Relaxed structures: Ta5W4Al

In Ta5W4Al, every Ta atom was replaced by Ti or Mo. Each began in the structure of Ta5W4Al, and the atoms and the lattice relaxed within its symmetry.

Ta5W4Al (P4/mmm), relaxed in PBEsol (our DFT code):
{"group": "P4/mmm", "cell": {"a": 3.254, "c": 15.597}, "sites": [["Al", "1d", 0.5, 0.5, 0.5], ["Ta", "1a", 0, 0, 0], ["Ta", "2g", 0, 0, 0.2027], ["Ta", "2g", 0, 0, 0.4011], ["W", "2h", 0.5, 0.5, 0.102], ["W", "2h", 0.5, 0.5, 0.307]]}

Ta5W4Al (P4/mmm), relaxed in rMS-RPBEl (VASP):
{"group": "P4/mmm", "cell": {"a": 3.264, "c": 15.653}, "sites": [["Al", "1d", 0.5, 0.5, 0.5], ["Ta", "1a", 0, 0, 0], ["Ta", "2g", 0, 0, 0.2025], ["Ta", "2g", 0, 0, 0.4004], ["W", "2h", 0.5, 0.5, 0.1019], ["W", "2h", 0.5, 0.5, 0.3068]]}

Ta5W4Al (P4/mmm), relaxed in r2SCAN+D3(BJ)-ATM (our DFT code):
{"group": "P4/mmm", "cell": {"a": 3.266, "c": 15.62}, "sites": [["Al", "1d", 0.5, 0.5, 0.5], ["Ta", "1a", 0, 0, 0], ["Ta", "2g", 0, 0, 0.2029], ["Ta", "2g", 0, 0, 0.4013], ["W", "2h", 0.5, 0.5, 0.1021], ["W", "2h", 0.5, 0.5, 0.3075]]}

Ta5W4Al (P4/mmm), relaxed in HSE06 (our DFT code):
{"group": "P4/mmm", "cell": {"a": 3.272, "c": 15.638}, "sites": [["Al", "1d", 0.5, 0.5, 0.5], ["Ta", "1a", 0, 0, 0], ["Ta", "2g", 0, 0, 0.2025], ["Ta", "2g", 0, 0, 0.4004], ["W", "2h", 0.5, 0.5, 0.1021], ["W", "2h", 0.5, 0.5, 0.3075]]}

Ta5W4Al (P4/mmm), relaxed in LDA (SIESTA):
{"group": "P4/mmm", "cell": {"a": 3.226, "c": 15.479}, "sites": [["Al", "1d", 0.5, 0.5, 0.5], ["Ta", "1a", 0, 0, 0], ["Ta", "2g", 0, 0, 0.2029], ["Ta", "2g", 0, 0, 0.4016], ["W", "2h", 0.5, 0.5, 0.1021], ["W", "2h", 0.5, 0.5, 0.3071]]}

Ti5W4Al (P4/mmm), relaxed in PBEsol (our DFT code):
{"group": "P4/mmm", "cell": {"a": 3.177, "c": 15.465}, "sites": [["Al", "1d", 0.5, 0.5, 0.5], ["Ti", "1a", 0, 0, 0], ["Ti", "2g", 0, 0, 0.202], ["Ti", "2g", 0, 0, 0.3948], ["W", "2h", 0.5, 0.5, 0.0987], ["W", "2h", 0.5, 0.5, 0.3022]]}

Ti5W4Al (P4/mmm), relaxed in rMS-RPBEl (VASP):
{"group": "P4/mmm", "cell": {"a": 3.201, "c": 15.616}, "sites": [["Al", "1d", 0.5, 0.5, 0.5], ["Ti", "1a", 0, 0, 0], ["Ti", "2g", 0, 0, 0.2014], ["Ti", "2g", 0, 0, 0.3943], ["W", "2h", 0.5, 0.5, 0.0984], ["W", "2h", 0.5, 0.5, 0.3019]]}

Ti5W4Al (P4/mmm), relaxed in r2SCAN+D3(BJ)-ATM (our DFT code):
{"group": "P4/mmm", "cell": {"a": 3.192, "c": 15.509}, "sites": [["Al", "1d", 0.5, 0.5, 0.5], ["Ti", "1a", 0, 0, 0], ["Ti", "2g", 0, 0, 0.2023], ["Ti", "2g", 0, 0, 0.3953], ["W", "2h", 0.5, 0.5, 0.0985], ["W", "2h", 0.5, 0.5, 0.3031]]}

Ti5W4Al (P4/mmm), relaxed in LDA (SIESTA):
{"group": "P4/mmm", "cell": {"a": 3.15, "c": 15.371}, "sites": [["Al", "1d", 0.5, 0.5, 0.5], ["Ti", "1a", 0, 0, 0], ["Ti", "2g", 0, 0, 0.2019], ["Ti", "2g", 0, 0, 0.3948], ["W", "2h", 0.5, 0.5, 0.0989], ["W", "2h", 0.5, 0.5, 0.302]]}

Mo5W4Al (P4/mmm), relaxed in rMS-RPBEl (VASP):
{"group": "P4/mmm", "cell": {"a": 3.161, "c": 15.64}, "sites": [["Al", "1d", 0.5, 0.5, 0.5], ["Mo", "1a", 0, 0, 0], ["Mo", "2g", 0, 0, 0.2002], ["Mo", "2g", 0, 0, 0.3973], ["W", "2h", 0.5, 0.5, 0.1015], ["W", "2h", 0.5, 0.5, 0.3036]]}

Mo5W4Al (P4/mmm), relaxed in r2SCAN+D3(BJ)-ATM (our DFT code):
{"group": "P4/mmm", "cell": {"a": 3.16, "c": 15.573}, "sites": [["Al", "1d", 0.5, 0.5, 0.5], ["Mo", "1a", 0, 0, 0], ["Mo", "2g", 0, 0, 0.2008], ["Mo", "2g", 0, 0, 0.3985], ["W", "2h", 0.5, 0.5, 0.1019], ["W", "2h", 0.5, 0.5, 0.3047]]}

Mo5W4Al (P4/mmm), relaxed in HSE06 (our DFT code):
{"group": "P4/mmm", "cell": {"a": 3.158, "c": 15.535}, "sites": [["Al", "1d", 0.5, 0.5, 0.5], ["Mo", "1a", 0, 0, 0], ["Mo", "2g", 0, 0, 0.2007], ["Mo", "2g", 0, 0, 0.3986], ["W", "2h", 0.5, 0.5, 0.102], ["W", "2h", 0.5, 0.5, 0.3052]]}

Mo5W4Al (P4/mmm), relaxed in LDA (SIESTA):
{"group": "P4/mmm", "cell": {"a": 3.133, "c": 15.48}, "sites": [["Al", "1d", 0.5, 0.5, 0.5], ["Mo", "1a", 0, 0, 0], ["Mo", "2g", 0, 0, 0.2006], ["Mo", "2g", 0, 0, 0.398], ["W", "2h", 0.5, 0.5, 0.1017], ["W", "2h", 0.5, 0.5, 0.304]]}

Mo5W4Al (P4/mmm), held on the lattice of Ta5W4Al, relaxed in r2SCAN (our DFT code):
{"group": "P4/mmm", "cell": {"a": 3.274, "c": 15.659}, "sites": [["Al", "1d", 0.5, 0.5, 0.5], ["Mo", "1a", 0, 0, 0], ["Mo", "2g", 0, 0, 0.2003], ["Mo", "2g", 0, 0, 0.3974], ["W", "2h", 0.5, 0.5, 0.1018], ["W", "2h", 0.5, 0.5, 0.305]]}

Mo5W4Al (P4/mmm), held on the lattice of Ta5W4Al, relaxed in PBEsol (our DFT code):
{"group": "P4/mmm", "cell": {"a": 3.253, "c": 15.598}, "sites": [["Al", "1d", 0.5, 0.5, 0.5], ["Mo", "1a", 0, 0, 0], ["Mo", "2g", 0, 0, 0.2001], ["Mo", "2g", 0, 0, 0.3966], ["W", "2h", 0.5, 0.5, 0.1015], ["W", "2h", 0.5, 0.5, 0.3042]]}

Mo5W4Al (P4/mmm), held on the lattice of Ta5W4Al, relaxed in rMS-RPBEl (VASP):
{"group": "P4/mmm", "cell": {"a": 3.264, "c": 15.652}, "sites": [["Al", "1d", 0.5, 0.5, 0.5], ["Mo", "1a", 0, 0, 0], ["Mo", "2g", 0, 0, 0.1999], ["Mo", "2g", 0, 0, 0.3964], ["W", "2h", 0.5, 0.5, 0.1015], ["W", "2h", 0.5, 0.5, 0.3041]]}

Mo5W4Al (P4/mmm), held on the lattice of Ta5W4Al, relaxed in r2SCAN+D3(BJ)-ATM (our DFT code):
{"group": "P4/mmm", "cell": {"a": 3.266, "c": 15.62}, "sites": [["Al", "1d", 0.5, 0.5, 0.5], ["Mo", "1a", 0, 0, 0], ["Mo", "2g", 0, 0, 0.2004], ["Mo", "2g", 0, 0, 0.3978], ["W", "2h", 0.5, 0.5, 0.1019], ["W", "2h", 0.5, 0.5, 0.3052]]}

Mo5W4Al (P4/mmm), held on the lattice of Ta5W4Al, relaxed in LDA (SIESTA):
{"group": "P4/mmm", "cell": {"a": 3.226, "c": 15.479}, "sites": [["Al", "1d", 0.5, 0.5, 0.5], ["Mo", "1a", 0, 0, 0], ["Mo", "2g", 0, 0, 0.2002], ["Mo", "2g", 0, 0, 0.3969], ["W", "2h", 0.5, 0.5, 0.1015], ["W", "2h", 0.5, 0.5, 0.3043]]}
